Computed properties of Ni3Si5P (P3m1)

This crystal was derived from Ni3Si5As (P3m1; itself made from NiSi2 by substitution) by replacing As by P.

Method
VASP relaxed the cell in PBEsol, with PBE PAW potentials (Si, P, Ni), a 450 eV cutoff, Gaussian smearing of 0.1 eV. A copy was also relaxed with the machine-learned potential SevenNet-0.

Computing times, on virtual CPUs of a shared server
Method | k-points | One run
PBEsol (VASP) | 10×10×4 | 2.1 min on 1 CPU
SevenNet-0 | n/a | under 1 s on 1 CPU
One run is the wall time to compute the 9-atom cell from scratch, at fixed geometry with those k-points, plus any analysis of its bands, orbitals and charges, which differs between methods.

The density of states is a broadened average over interpolated bands, and can be 20% or more from the value at the Fermi level itself. The properties listed below are for a state with no moment on Ni. The formation energy's elemental references include orthorhombic P.

Structure
The crystal is trigonal (P3m1). Its primitive cell in extended XYZ format, in Å:
9
Lattice="3.8083 0 0 -1.9042 3.2981 0 0 0 9.4597" pbc="T T T"
Si 1.904 1.099 0.803
Si 0 0 2.3
Si 1.904 1.099 5.566
Si 0 0 7.101
Si 0 2.199 8.652
Ni 0 0 9.435
Ni 1.904 1.099 3.144
Ni 0 2.199 6.337
P 0 2.199 3.961

Properties
Method | Formation energy (eV/atom) | Volume per atom (Å³) | Density of states at E_F (states/eV per atom)
PBEsol | −0.391 | 13.20 | 0.31
SevenNet-0 | −0.345 | 13.38 | n/a

It has no band gap in PBEsol. The tight-binding model GFN1-xTB has no result, as it relaxes the parent to another structure.

Stability
At 0 K, SevenNet-0 finds a vibration that is very soft or unstable.